Relaxed structures: HfMoSi

In HfMoSi, every Hf atom was replaced by V, Nb or Ta. Each began in the structure of HfMoSi, and the atoms and the lattice relaxed within its symmetry.

HfMoSi (Pnma), relaxed in r2SCAN (VASP):
{"group": "Pnma", "cell": {"a": 6.935, "b": 3.481, "c": 8.17}, "sites": [["Hf", "4c", 0.0437, 0.25, 0.8324], ["Mo", "4c", 0.134, 0.25, 0.4372], ["Si", "4c", 0.2435, 0.75, 0.6367]]}

VMoSi (Pnma), relaxed in r2SCAN (VASP):
{"group": "Pnma", "cell": {"a": 6.532, "b": 3.262, "c": 8.01}, "sites": [["Mo", "4c", 0.1409, 0.25, 0.435], ["Si", "4c", 0.2463, 0.25, 0.142], ["V", "4c", 0.043, 0.25, 0.8382]]}

VMoSi (Pnma), relaxed in PBEsol (Quantum ESPRESSO):
{"group": "Pnma", "cell": {"a": 6.575, "b": 3.192, "c": 7.991}, "sites": [["Mo", "4c", 0.1387, 0.25, 0.433], ["Si", "4c", 0.2491, 0.25, 0.1433], ["V", "4c", 0.0411, 0.25, 0.8452]]}

NbMoSi (Pnma), relaxed in PBEsol (Quantum ESPRESSO):
{"group": "Pnma", "cell": {"a": 6.778, "b": 3.359, "c": 8.027}, "sites": [["Mo", "4c", 0.1356, 0.25, 0.4363], ["Nb", "4c", 0.0386, 0.25, 0.8375], ["Si", "4c", 0.2447, 0.75, 0.6409]]}

TaMoSi (Pnma), relaxed in PBEsol (Quantum ESPRESSO):
{"group": "Pnma", "cell": {"a": 6.787, "b": 3.336, "c": 8.02}, "sites": [["Mo", "4c", 0.138, 0.25, 0.435], ["Si", "4c", 0.2425, 0.75, 0.6409], ["Ta", "4c", 0.0378, 0.25, 0.8391]]}

VMoSi (Pnma), held on the lattice of HfMoSi, relaxed in r2SCAN (VASP):
{"group": "Pnma", "cell": {"a": 6.934, "b": 3.482, "c": 8.17}, "sites": [["Mo", "4c", 0.1373, 0.25, 0.4404], ["Si", "4c", 0.2499, 0.25, 0.1449], ["V", "4c", 0.0404, 0.25, 0.8513]]}

VMoSi (Pnma), held on the lattice of HfMoSi, relaxed in PBEsol (Quantum ESPRESSO):
{"group": "Pnma", "cell": {"a": 6.904, "b": 3.46, "c": 8.133}, "sites": [["Mo", "4c", 0.1361, 0.25, 0.4396], ["Si", "4c", 0.2497, 0.25, 0.1443], ["V", "4c", 0.0401, 0.25, 0.8467]]}
